Crystal record: RuCoPtAg (Pmmm)

The starting structure is that of FePt2Ni (P4/mmm), with half of the Pt replaced by Co and Ni replaced by Ag and Fe replaced by Ru in one ordered arrangement.

How was it computed?
VASP relaxed the cell in PBEsol, with PBE PAW potentials (Co, Ru_pv, Ag, Pt), a 450 eV cutoff, Gaussian smearing of 0.1 eV. That geometry also served for r2SCAN (VASP). A copy was also relaxed with the machine-learned potential MACE-MPA-0.

Computing times, on virtual CPUs of a shared Intel Xeon server
Method | k-points | One run
PBEsol (VASP) | 11×10×10 | 4.1 min on 1 CPU
r2SCAN (VASP) | 11×10×10 | 6 min on 4 CPUs
MACE-MPA-0 | n/a | under 1 s on 1 CPU
One run is the wall time to compute the 4-atom cell from scratch, at fixed geometry with those k-points, plus any analysis of its bands, orbitals and charges, which differs between methods.

A machine-learned potential finds that this structure, once disturbed, distorts and gains at least 52 meV per atom. Bulk RuCoPtAg was computed with parallel spins. At its relaxed geometry under PBEsol, the lower of two antiparallel starts ends within 15 meV per magnetic atom, so the true order is left open. The k-mesh alone can make changes of about 3% in the density of states, so its trend here is hardly resolved.

Where are the atoms?
Orthorhombic, Pmmm (No. 47), with a = 3.732 Å, b = 3.835 Å, c = 3.924 Å
Co 1f (1/2, 1/2, 0)
Ru 1a (0, 0, 0)
Ag 1g (0, 1/2, 1/2)
Pt 1d (1/2, 0, 1/2)

What is known of its stability?
At 0 K, MACE-MPA-0 finds it unstable, with imaginary vibration in a supercell of 32 atoms (down to 52i cm⁻¹). In PBEsol it is unstable against its elements.

What does the calculation predict?
Formation energy (eV/atom): PBEsol gives 0.412, MACE-MPA-0 gives 0.371
Spin moment per atom (μB): PBEsol gives 0.85, r2SCAN gives 1.16
Volume per atom (Å³): PBEsol gives 14.04, MACE-MPA-0 gives 14.53
Bulk modulus (GPa): MACE-MPA-0 gives 192

It has no band gap in PBEsol, and the states at the Fermi level are mainly Co d and Ru d.